Tetragonal Ba2AlPSe6 from first principles

Ba2AlPSe6 was built from Ba2AlVO6 (P4/mmm; itself made from BaSnO3 by substitution) by replacing O by Se, then replacing V by P.

The geometry is from PBE (GPAW, 500 eV cutoff) under symmetry constraints. Values from the machine-learned potential PET-OMat-S follow a separate relaxation.

Computing times, on virtual CPUs of a shared server
Method | k-points | One run
PBE (GPAW) | 6×6×3 | 1.8 min on 2 CPUs
PET-OMat-S | n/a | under 1 s on 1 CPU
One run is the wall time to compute the 10-atom cell from scratch, at fixed geometry with those k-points, plus any analysis of its bands, orbitals and charges, which differs between methods.

A machine-learned potential finds that this structure, once disturbed, distorts and gains at least 176 meV per atom. The density of states is a broadened average over interpolated bands, and can be 20% or more from the value at the Fermi level itself. The formation energy's elemental references include orthorhombic P.

{"space_group": "P4/mmm (No. 123)", "abc_angstrom": [5.035, 5.035, 10.217], "angles": [90, 90, 90], "sites": [["Se", "2f", 0, 0.5, 0], ["Se", "2g", 0, 0, 0.2551], ["Se", "2e", 0, 0.5, 0.5], ["Al", "1a", 0, 0, 0], ["P", "1b", 0, 0, 0.5], ["Ba", "2h", 0.5, 0.5, 0.2512]]}

At 0 K, PET-OMat-S finds it unstable, with imaginary vibration at the zone centre (down to 310i cm⁻¹).

Property | PBE | PET-OMat-S
Formation energy (eV/atom) | −0.876 | −0.865
Volume per atom (Å³) | 25.90 | 26.03
Density of states at E_F (states/eV per atom) | 0.62 | n/a

It has no band gap in PBE, and the states at the Fermi level are mainly Se p.